Relaxed structures: YGa2AlN4

One point defect at a time was put into YGa2AlN4: Ga vacancy; Y-on-Ga antisite; Al-on-Y antisite. The perfect cell has 32 atoms. Its lattice was held, and the atoms relaxed.

YGa2AlN4 (Pmm2), relaxed in r2SCAN+D3(BJ)-ATM:
{"group": "Pmm2", "cell": {"a": 3.287, "b": 6.86, "c": 4.412}, "sites": [["Al", "1c", 0.5, 0, 0.4912], ["Ga", "2g", 0, 0.2291, 0], ["N", "1a", 0, 0, 0.721], ["N", "1b", 0, 0.5, 0.8221], ["N", "2h", 0.5, 0.2166, 0.2388], ["Y", "1d", 0.5, 0.5, 0.4882]]}

A neutral Ga vacancy in YGa2AlN4 (Pmm2), 32-atom cell, spin-polarized, relaxed in HSE06:
31
Lattice="-6.5845 0 -4.4434 6.5845 0 -4.4434 0 -6.8405 -4.4434" pbc="T T T"
Al -1.641 -6.767 -11.072
Al 1.641 -6.767 -11.072
N -1.596 -5.254 -9.998
N 1.596 -5.254 -9.998
Ga -3.194 -5.266 -8.881
Ga 3.194 -5.266 -8.881
Ga 0 -5.086 -8.881
Ga 0 -1.673 -8.842
N -3.186 -3.434 -8.034
N 3.186 -3.434 -8.034
N 0 -3.385 -7.89
N 0 -0.091 -7.615
N 0 -6.498 -7.495
Y -5.009 -3.395 -6.883
Y 5.009 -3.395 -6.883
Y -1.617 -3.458 -6.388
Y 1.617 -3.458 -6.388
N -5.035 -1.574 -5.565
N 5.035 -1.574 -5.565
N -2.021 -1.414 -5.605
N 2.021 -1.414 -5.605
N -1.72 -5.464 -5.43
N 1.72 -5.464 -5.43
Ga 0 -5.413 -4.454
Ga -3.494 -1.604 -4.398
Ga 3.494 -1.604 -4.398
N 0 -3.536 -3.985
N -3.298 -0.011 -3.21
N 3.298 -0.011 -3.21
Al -1.696 -0.034 -2.154
Al 1.696 -0.034 -2.154

A neutral Ga vacancy in YGa2AlN4 (Pmm2), 32-atom cell, spin-polarized, relaxed in PBEsol:
31
Lattice="-6.5816 0 -4.4335 6.5816 0 -4.4335 0 -6.8446 -4.4335" pbc="T T T"
Al -1.642 -6.787 -11.027
Al 1.642 -6.787 -11.027
N -1.595 -5.233 -9.986
N 1.595 -5.233 -9.986
Ga -3.18 -5.256 -8.854
Ga 3.18 -5.256 -8.854
Ga 0 -5.095 -8.842
Ga 0 -1.686 -8.811
N -3.181 -3.436 -8.008
N 3.181 -3.436 -8.008
N 0 -3.379 -7.85
N 0 -0.092 -7.593
N 0 -6.496 -7.493
Y -5.014 -3.388 -6.884
Y 5.014 -3.388 -6.884
Y -1.618 -3.451 -6.35
Y 1.618 -3.451 -6.35
N -5.042 -1.581 -5.559
N 5.042 -1.581 -5.559
N -2.003 -1.432 -5.576
N 2.003 -1.432 -5.576
N -1.724 -5.482 -5.401
N 1.724 -5.482 -5.401
Ga 0 -5.444 -4.455
Ga -3.481 -1.6 -4.401
Ga 3.481 -1.6 -4.401
N 0 -3.53 -4.038
N -3.298 -0.007 -3.205
N 3.298 -0.007 -3.205
Al -1.664 -0.035 -2.18
Al 1.664 -0.035 -2.18

A neutral Ga vacancy in YGa2AlN4 (Pmm2), 32-atom cell, spin-polarized, relaxed in r2SCAN:
31
Lattice="-6.5866 0 -4.4337 6.5866 0 -4.4337 0 -6.864 -4.4337" pbc="T T T"
Al -1.639 -6.799 -11.038
Al 1.639 -6.799 -11.038
N -1.597 -5.274 -9.975
N 1.597 -5.274 -9.975
Ga -3.195 -5.283 -8.86
Ga 3.195 -5.283 -8.86
Ga 0 -5.103 -8.855
Ga 0 -1.678 -8.821
N -3.19 -3.447 -8.025
N 3.19 -3.447 -8.025
N 0 -3.392 -7.876
N 0 -0.09 -7.595
N 0 -6.516 -7.482
Y -5.014 -3.406 -6.868
Y 5.014 -3.406 -6.868
Y -1.619 -3.464 -6.362
Y 1.619 -3.464 -6.362
N -5.038 -1.575 -5.555
N 5.038 -1.575 -5.555
N -2.009 -1.419 -5.58
N 2.009 -1.419 -5.58
N -1.72 -5.49 -5.417
N 1.72 -5.49 -5.417
Ga 0 -5.44 -4.448
Ga -3.489 -1.606 -4.394
Ga 3.489 -1.606 -4.394
N 0 -3.547 -4.007
N -3.303 -0.011 -3.201
N 3.303 -0.011 -3.201
Al -1.69 -0.035 -2.16
Al 1.69 -0.035 -2.16

A neutral Ga vacancy in YGa2AlN4 (Pmm2), 32-atom cell, spin-polarized, relaxed in r2SCAN+D3(BJ)-ATM:
31
Lattice="-6.5746 0 -4.4117 6.5746 0 -4.4117 0 -6.8598 -4.4117" pbc="T T T"
Al -1.634 -6.792 -10.982
Al 1.634 -6.792 -10.982
N -1.593 -5.267 -9.927
N 1.593 -5.267 -9.927
Ga -3.188 -5.281 -8.814
Ga 3.188 -5.281 -8.814
Ga 0 -5.097 -8.807
Ga 0 -1.68 -8.774
N -3.185 -3.445 -7.987
N 3.185 -3.445 -7.987
N 0 -3.389 -7.831
N 0 -0.09 -7.558
N 0 -6.52 -7.451
Y -5.009 -3.403 -6.84
Y 5.009 -3.403 -6.84
Y -1.615 -3.46 -6.317
Y 1.615 -3.46 -6.317
N -5.029 -1.577 -5.53
N 5.029 -1.577 -5.53
N -2 -1.413 -5.545
N 2 -1.413 -5.545
N -1.718 -5.491 -5.39
N 1.718 -5.491 -5.39
Ga 0 -5.439 -4.43
Ga -3.485 -1.605 -4.369
Ga 3.485 -1.605 -4.369
N 0 -3.537 -4.013
N -3.299 -0.012 -3.183
N 3.299 -0.012 -3.183
Al -1.686 -0.038 -2.152
Al 1.686 -0.038 -2.152

A neutral Y-on-Ga antisite in YGa2AlN4 (Pmm2), 32-atom cell, relaxed in HSE06:
32
Lattice="-6.5845 0 -4.4434 6.5845 0 -4.4434 0 -6.8405 -4.4434" pbc="T T T"
N -1.668 -5.443 -9.938
N 1.668 -5.443 -9.938
Ga -3.309 -5.269 -8.877
Ga 0 -5.259 -8.945
Ga 3.309 -5.269 -8.877
Ga 0 -1.515 -8.938
N 0 -3.39 -8.289
N -3.311 -3.414 -8.098
N 3.311 -3.414 -8.098
N -3.254 -6.825 -7.67
N 3.254 -6.825 -7.67
N 0 -0.042 -7.628
N 0 -6.588 -7.528
Y -1.615 -3.475 -6.769
Y 1.615 -3.475 -6.769
Al -1.691 -0.043 -6.668
Al 1.691 -0.043 -6.668
Al -1.648 -6.749 -6.576
Al 1.648 -6.749 -6.576
Y -4.872 -3.456 -6.476
Y 4.872 -3.456 -6.476
N -1.779 -1.592 -5.652
N 1.779 -1.592 -5.652
N -4.953 -1.428 -5.524
N 4.953 -1.428 -5.524
N -1.644 -5.284 -5.448
N 1.644 -5.284 -5.448
Ga -3.309 -1.568 -4.47
Ga 3.309 -1.568 -4.47
Ga 0 -5.26 -4.35
Y 0 -1.576 -4.355
N 0 -3.569 -3.367

A neutral Y-on-Ga antisite in YGa2AlN4 (Pmm2), 32-atom cell, relaxed in PBEsol:
32
Lattice="-6.5816 0 -4.4335 6.5816 0 -4.4335 0 -6.8446 -4.4335" pbc="T T T"
N -1.672 -5.449 -9.914
N 1.672 -5.449 -9.914
Ga -3.311 -5.266 -8.854
Ga 0 -5.27 -8.933
Ga 3.311 -5.266 -8.854
Ga 0 -1.512 -8.922
N 0 -3.394 -8.298
N -3.317 -3.415 -8.072
N 3.317 -3.415 -8.072
N -3.253 -6.829 -7.654
N 3.253 -6.829 -7.654
N 0 -0.038 -7.613
N 0 -6.597 -7.514
Y -1.605 -3.477 -6.767
Y 1.605 -3.477 -6.767
Al -1.688 -0.046 -6.657
Al 1.688 -0.046 -6.657
Al -1.649 -6.75 -6.565
Al 1.649 -6.75 -6.565
Y -4.867 -3.456 -6.445
Y 4.867 -3.456 -6.445
N -1.773 -1.604 -5.641
N 1.773 -1.604 -5.641
N -4.946 -1.426 -5.508
N 4.946 -1.426 -5.508
N -1.641 -5.275 -5.438
N 1.641 -5.275 -5.438
Ga -3.301 -1.573 -4.455
Ga 3.301 -1.573 -4.455
Ga 0 -5.253 -4.34
Y 0 -1.591 -4.34
N 0 -3.572 -3.34

A neutral Y-on-Ga antisite in YGa2AlN4 (Pmm2), 32-atom cell, relaxed in r2SCAN:
32
Lattice="-6.5866 0 -4.4337 6.5866 0 -4.4337 0 -6.864 -4.4337" pbc="T T T"
N -1.672 -5.473 -9.914
N 1.672 -5.473 -9.914
Ga -3.313 -5.287 -8.855
Ga 0 -5.286 -8.931
Ga 3.313 -5.287 -8.855
Ga 0 -1.514 -8.923
N 0 -3.403 -8.309
N -3.312 -3.424 -8.088
N 3.312 -3.424 -8.088
N -3.255 -6.847 -7.651
N 3.255 -6.847 -7.651
N 0 -0.042 -7.61
N 0 -6.606 -7.508
Y -1.608 -3.487 -6.763
Y 1.608 -3.487 -6.763
Al -1.691 -0.045 -6.654
Al 1.691 -0.045 -6.654
Al -1.65 -6.767 -6.562
Al 1.65 -6.767 -6.562
Y -4.868 -3.469 -6.441
Y 4.868 -3.469 -6.441
N -1.78 -1.598 -5.642
N 1.78 -1.598 -5.642
N -4.953 -1.422 -5.512
N 4.953 -1.422 -5.512
N -1.643 -5.301 -5.435
N 1.643 -5.301 -5.435
Ga -3.307 -1.571 -4.459
Ga 3.307 -1.571 -4.459
Ga 0 -5.275 -4.336
Y 0 -1.59 -4.334
N 0 -3.592 -3.347

A neutral Y-on-Ga antisite in YGa2AlN4 (Pmm2), 32-atom cell, relaxed in r2SCAN+D3(BJ)-ATM:
32
Lattice="-6.5746 0 -4.4117 6.5746 0 -4.4117 0 -6.8598 -4.4117" pbc="T T T"
N -1.671 -5.473 -9.864
N 1.671 -5.473 -9.864
Ga 0 -5.287 -8.892
Ga 0 -1.51 -8.881
Ga -3.309 -5.284 -8.809
Ga 3.309 -5.284 -8.809
N 0 -3.401 -8.286
N -3.306 -3.422 -8.051
N 3.306 -3.422 -8.051
N -3.25 -6.843 -7.613
N 3.25 -6.843 -7.613
N 0 -0.042 -7.572
N 0 -6.601 -7.471
Y -1.601 -3.485 -6.733
Y 1.601 -3.485 -6.733
Al -1.687 -0.047 -6.622
Al 1.687 -0.047 -6.622
Al -1.648 -6.76 -6.531
Al 1.648 -6.76 -6.531
Y -4.857 -3.467 -6.398
Y 4.857 -3.467 -6.398
N -1.774 -1.6 -5.615
N 1.774 -1.6 -5.615
N -4.942 -1.417 -5.485
N 4.942 -1.417 -5.485
N -1.639 -5.295 -5.408
N 1.639 -5.295 -5.408
Ga -3.299 -1.569 -4.436
Ga 3.299 -1.569 -4.436
Ga 0 -5.27 -4.312
Y 0 -1.593 -4.305
N 0 -3.592 -3.323

A neutral Al-on-Y antisite in YGa2AlN4 (Pmm2), 32-atom cell, relaxed in HSE06:
{"group": "Fmm2", "cell": {"a": 13.169, "b": 13.681, "c": 8.887}, "sites": [["Al", "4a", 0, 0, 0.8593], ["Al", "8b", 0.25, 0.25, 0.3808], ["Al", "8c", 0, 0.2436, 0.8772], ["Ga", "16e", 0.1226, 0.1293, 0.1239], ["Ga", "16e", 0.1236, 0.1368, 0.6266], ["N", "8c", 0, 0.1212, 0.9856], ["N", "8c", 0, 0.1487, 0.5065], ["N", "8d", 0.1118, 0, 0.7234], ["N", "8d", 0.1262, 0, 0.228], ["N", "16e", 0.1244, 0.2478, 0.2623], ["N", "16e", 0.25, 0.14, 0.008], ["Y", "4a", 0, 0, 0.3936], ["Y", "8d", 0.2416, 0, 0.8803]]}

A neutral Al-on-Y antisite in YGa2AlN4 (Pmm2), 32-atom cell, relaxed in PBEsol:
{"group": "Fmm2", "cell": {"a": 13.163, "b": 13.689, "c": 8.867}, "sites": [["Al", "4a", 0, 0, 0.8602], ["Al", "8b", 0.25, 0.25, 0.3802], ["Al", "8c", 0, 0.2436, 0.877], ["Ga", "16e", 0.1225, 0.1292, 0.1242], ["Ga", "16e", 0.1238, 0.1363, 0.6265], ["N", "8c", 0, 0.121, 0.9857], ["N", "8c", 0, 0.1485, 0.5064], ["N", "8d", 0.112, 0, 0.7233], ["N", "8d", 0.126, 0, 0.2287], ["N", "16e", 0.1244, 0.2477, 0.2621], ["N", "16e", 0.2498, 0.1398, 0.0079], ["Y", "4a", 0, 0, 0.3943], ["Y", "8d", 0.2418, 0, 0.8804]]}

A neutral Al-on-Y antisite in YGa2AlN4 (Pmm2), 32-atom cell, relaxed in r2SCAN:
{"group": "Fmm2", "cell": {"a": 13.173, "b": 13.728, "c": 8.867}, "sites": [["Al", "4a", 0, 0, 0.8589], ["Al", "8b", 0.25, 0.25, 0.3806], ["Al", "8c", 0, 0.2435, 0.8771], ["Ga", "16e", 0.1225, 0.1292, 0.1241], ["Ga", "16e", 0.1238, 0.137, 0.6265], ["N", "8c", 0, 0.121, 0.9849], ["N", "8c", 0, 0.1494, 0.5068], ["N", "8d", 0.1117, 0, 0.7224], ["N", "8d", 0.1261, 0, 0.2277], ["N", "16e", 0.1244, 0.2477, 0.2626], ["N", "16e", 0.2499, 0.1405, 0.0081], ["Y", "4a", 0, 0, 0.3953], ["Y", "8d", 0.2414, 0, 0.881]]}

A neutral Al-on-Y antisite in YGa2AlN4 (Pmm2), 32-atom cell, relaxed in r2SCAN+D3(BJ)-ATM:
{"group": "Fmm2", "cell": {"a": 13.149, "b": 13.72, "c": 8.823}, "sites": [["Al", "4a", 0, 0, 0.8586], ["Al", "8b", 0.25, 0.25, 0.3805], ["Al", "8c", 0, 0.2434, 0.877], ["Ga", "16e", 0.1224, 0.1291, 0.1244], ["Ga", "16e", 0.1239, 0.1371, 0.6264], ["N", "8c", 0, 0.1208, 0.9846], ["N", "8c", 0, 0.1496, 0.5069], ["N", "8d", 0.1117, 0, 0.7214], ["N", "8d", 0.1261, 0, 0.2279], ["N", "16e", 0.1244, 0.2476, 0.2625], ["N", "16e", 0.2497, 0.1405, 0.0081], ["Y", "4a", 0, 0, 0.3965], ["Y", "8d", 0.2413, 0, 0.8813]]}
